Pt4AlGa (Pmc21)

This crystal was modelled from Au2Al (Pnma) by making a 1 + 1 superlattice of Al and Ga (010) planes, then replacing Au by Ag, then replacing Ag by Pt.

How was it computed?
r2SCAN: meta-GGA DFT (our DFT code), gave the structure
HSE06: hybrid DFT (our DFT code), at the r2SCAN geometry
HISS+SOC: hybrid DFT (our DFT code), at the r2SCAN geometry
SevenNet-l3i5: machine-learned potential, relaxed for itself

Computing times, on virtual CPUs of a shared AMD EPYC server
Method | k-points | One run
r2SCAN (our DFT code) | 10×5×3 | 1.8 min on 1 CPU
r2SCAN (GPAW) | 10×5×3 | not given
MS-B86bl (VASP) | 10×5×3 | not given
HSE06 (our DFT code) | 10×5×3 | 1.7 min on 6 CPUs
HISS+SOC (our DFT code) | 10×5×3 | 7 min on 16 CPUs
SevenNet-l3i5 | n/a | under 1 s on 1 CPU
One run is the wall time to compute the 12-atom cell from scratch, at fixed geometry with those k-points, plus any analysis of its bands, orbitals and charges, which differs between methods.

HSE06 tends to make a metal's bands too wide and its moments too large, so a GGA is often nearer to measurement. HISS+SOC tends to make a metal's bands too wide and its moments too large, so a GGA is often nearer to measurement. HISS is a doubly range-separated hybrid on PBE, with exact exchange only at middle range. The density of states is a broadened average over interpolated bands, and can be 20% or more from the value at the Fermi level itself.

Where are the atoms?
The crystal is orthorhombic (Pmc21). Its primitive cell in POSCAR format:
Pt4AlGa
1.0
0 0 -2.8164
0 -6.6958 0
-9.3984 0 0
Ga Al Pt
2 2 8
Direct
0.75 0.3784 0.79
0.75 0.8784 0.71
0.25 0.6239 0.2125
0.25 0.1239 0.2875
0.75 0.4108 0.3861
0.25 0.5895 0.6145
0.25 0.0895 0.8855
0.75 0.9108 0.1139
0.75 0.3406 0.0898
0.25 0.6567 0.9186
0.25 0.1567 0.5814
0.75 0.8406 0.4102

What does the calculation predict?
Property | Method and value
Formation energy (eV/atom) | r2SCAN gives −0.669, SevenNet-l3i5 gives −0.659
Volume per atom (Å³) | r2SCAN gives 14.77, SevenNet-l3i5 gives 15.24
Bulk modulus (GPa) | SevenNet-l3i5 gives 195
Density of states within 0.4 eV of E_F (states/eV per atom) | r2SCAN gives 0.37, HSE06 gives 0.31, HISS+SOC gives 0.30

It has no band gap in r2SCAN, and the states at the Fermi level are mainly Pt d. It has none in HSE06 or HISS+SOC either.

What is known of its stability?
At 0 K, SevenNet-l3i5 finds no imaginary vibration in a supercell of 24 atoms.